Relaxed structures: Ba2ZrPbO6

In Ba2ZrPbO6, every Ba atom was replaced by Ca or Sr. Each began in the structure of Ba2ZrPbO6, and the atoms and the lattice relaxed within its symmetry.

Sr2ZrPbO6 (P4/mmm), held on the lattice of Ba2ZrPbO6, relaxed in PBEsol (VASP):
{"group": "P4/mmm", "cell": {"a": 4.242, "c": 8.44}, "sites": [["O", "2e", 0, 0.5, 0.5], ["O", "2f", 0, 0.5, 0], ["O", "2g", 0, 0, 0.2444], ["Pb", "1b", 0, 0, 0.5], ["Sr", "2h", 0.5, 0.5, 0.2472], ["Zr", "1a", 0, 0, 0]]}
